Relaxed structures: Nb3WS8

In Nb3WS8, every W atom was replaced by Ti, Hf or Ta. Each began in the structure of Nb3WS8, and the atoms and the lattice relaxed within its symmetry.

Nb3WS8 (C2/m), relaxed in vdW-DF3-opt2 (Quantum ESPRESSO):
{"group": "C2/m", "cell": {"a": 11.447, "b": 6.612, "c": 8.177, "beta": 134.35}, "sites": [["Nb", "2b", 0, 0.5, 0], ["Nb", "4e", 0.25, 0.25, 0], ["S", "4i", 0.1991, 0, 0.731], ["S", "4i", 0.2028, 0.5, 0.7337], ["S", "8j", 0.0508, 0.2463, 0.2658], ["W", "2a", 0, 0, 0]]}

Nb3WS8 (C2/m), relaxed in HSE06+D3(BJ) (our DFT code):
{"group": "C2/m", "cell": {"a": 11.254, "b": 6.505, "c": 7.978, "beta": 134.78}, "sites": [["Nb", "2b", 0, 0.5, 0], ["Nb", "4e", 0.25, 0.25, 0], ["S", "4i", 0.1956, 0, 0.724], ["S", "4i", 0.1993, 0.5, 0.7269], ["S", "8j", 0.0541, 0.2464, 0.2725], ["W", "2a", 0, 0, 0]]}

Nb3WS8 (C2/m), relaxed in LDA (SIESTA):
{"group": "C2/m", "cell": {"a": 11.287, "b": 6.519, "c": 7.977, "beta": 134.95}, "sites": [["Nb", "2b", 0, 0.5, 0], ["Nb", "4e", 0.25, 0.25, 0], ["S", "4i", 0.1947, 0, 0.7222], ["S", "4i", 0.1988, 0.5, 0.7253], ["S", "8j", 0.055, 0.2461, 0.2742], ["W", "2a", 0, 0, 0]]}

TiNb3S8 (C2/m), relaxed in r2SCAN+D3(BJ) (our DFT code):
{"group": "C2/m", "cell": {"a": 11.695, "b": 6.748, "c": 8.274, "beta": 134.93}, "sites": [["Nb", "2b", 0, 0.5, 0], ["Nb", "4e", 0.25, 0.25, 0], ["S", "4i", 0.0366, 0.5, 0.7397], ["S", "4i", 0.0367, 0, 0.745], ["S", "8j", 0.2092, 0.2462, 0.2543], ["Ti", "2a", 0, 0, 0]]}

TiNb3S8 (C2/m), relaxed in rVV10 (our DFT code):
{"group": "C2/m", "cell": {"a": 11.785, "b": 6.83, "c": 8.349, "beta": 134.86}, "sites": [["Nb", "2b", 0, 0.5, 0], ["Nb", "4f", 0.25, 0.25, 0.5], ["S", "4i", 0.0354, 0.5, 0.3334], ["S", "4i", 0.0358, 0, 0.3284], ["S", "8j", 0.2102, 0.2462, 0.1641], ["Ti", "2a", 0, 0, 0]]}

TiNb3S8 (C2/m), relaxed in vdW-DF3-opt2 (Quantum ESPRESSO):
{"group": "C2/m", "cell": {"a": 11.608, "b": 6.707, "c": 8.211, "beta": 134.95}, "sites": [["Nb", "2b", 0, 0.5, 0], ["Nb", "4f", 0.25, 0.25, 0.5], ["S", "4i", 0.0334, 0.5, 0.3335], ["S", "4i", 0.0335, 0, 0.3283], ["S", "8j", 0.2122, 0.2461, 0.1641], ["Ti", "2a", 0, 0, 0]]}

TiNb3S8 (C2/m), relaxed in LDA (SIESTA):
{"group": "C2/m", "cell": {"a": 11.179, "b": 6.602, "c": 7.995, "beta": 134.33}, "sites": [["Nb", "2b", 0, 0.5, 0], ["Nb", "4f", 0.25, 0.25, 0.5], ["S", "4i", 0.0286, 0, 0.3282], ["S", "4i", 0.0286, 0.5, 0.3335], ["S", "8j", 0.217, 0.2459, 0.164], ["Ti", "2a", 0, 0, 0]]}

HfNb3S8 (C2/m), relaxed in rVV10 (our DFT code):
{"group": "C2/m", "cell": {"a": 11.817, "b": 6.94, "c": 8.429, "beta": 134.49}, "sites": [["Hf", "2a", 0, 0, 0], ["Nb", "2b", 0, 0.5, 0], ["Nb", "4f", 0.25, 0.25, 0.5], ["S", "4i", 0.0377, 0.5, 0.3335], ["S", "4i", 0.0394, 0, 0.3382], ["S", "8j", 0.2142, 0.2536, 0.1692]]}

HfNb3S8 (C2/m), relaxed in vdW-DF3-opt2 (Quantum ESPRESSO):
{"group": "C2/m", "cell": {"a": 11.654, "b": 6.813, "c": 8.294, "beta": 134.63}, "sites": [["Hf", "2a", 0, 0, 0], ["Nb", "2b", 0, 0.5, 0], ["Nb", "4f", 0.25, 0.25, 0.5], ["S", "4i", 0.0358, 0.5, 0.3335], ["S", "4i", 0.0374, 0, 0.3382], ["S", "8j", 0.2162, 0.2536, 0.1693]]}

HfNb3S8 (C2/m), relaxed in LDA (SIESTA):
{"group": "C2/m", "cell": {"a": 11.231, "b": 6.706, "c": 8.079, "beta": 134.03}, "sites": [["Hf", "2a", 0, 0, 0], ["Nb", "2b", 0, 0.5, 0], ["Nb", "4f", 0.25, 0.25, 0.5], ["S", "4i", 0.0312, 0.5, 0.3336], ["S", "4i", 0.0326, 0, 0.3379], ["S", "8j", 0.2207, 0.2532, 0.1691]]}

TaNb3S8 (C2/m), relaxed in rVV10 (our DFT code):
{"group": "C2/m", "cell": {"a": 11.817, "b": 6.822, "c": 8.369, "beta": 134.9}, "sites": [["Nb", "2b", 0, 0.5, 0], ["Nb", "4e", 0.25, 0.25, 0], ["S", "4i", 0.0353, 0, 0.7393], ["S", "4i", 0.036, 0.5, 0.7386], ["S", "8j", 0.2131, 0.2484, 0.2605], ["Ta", "2a", 0, 0, 0]]}

TaNb3S8 (C2/m), relaxed in vdW-DF3-opt2 (Quantum ESPRESSO):
{"group": "C2/m", "cell": {"a": 11.593, "b": 6.692, "c": 8.229, "beta": 134.77}, "sites": [["Nb", "2b", 0, 0.5, 0], ["Nb", "4e", 0.25, 0.25, 0], ["S", "4i", 0.0332, 0, 0.7348], ["S", "4i", 0.0338, 0.5, 0.7342], ["S", "8j", 0.2154, 0.2487, 0.265], ["Ta", "2a", 0, 0, 0]]}

TaNb3S8 (C2/m), relaxed in HSE06+D3(BJ) (our DFT code):
{"group": "C2/m", "cell": {"a": 11.32, "b": 6.592, "c": 8.038, "beta": 134.72}, "sites": [["Nb", "2b", 0, 0.5, 0], ["Nb", "4f", 0.25, 0.25, 0.5], ["S", "4i", 0.0301, 0, 0.3321], ["S", "4i", 0.0306, 0.5, 0.3334], ["S", "8j", 0.2189, 0.249, 0.166], ["Ta", "2a", 0, 0, 0]]}

TaNb3S8 (C2/m), relaxed in LDA (SIESTA):
{"group": "C2/m", "cell": {"a": 11.247, "b": 6.587, "c": 8.01, "beta": 134.55}, "sites": [["Nb", "2b", 0, 0.5, 0], ["Nb", "4f", 0.25, 0.25, 0.5], ["S", "4i", 0.0282, 0, 0.331], ["S", "4i", 0.0289, 0.5, 0.3334], ["S", "8j", 0.2199, 0.2482, 0.1654], ["Ta", "2a", 0, 0, 0]]}
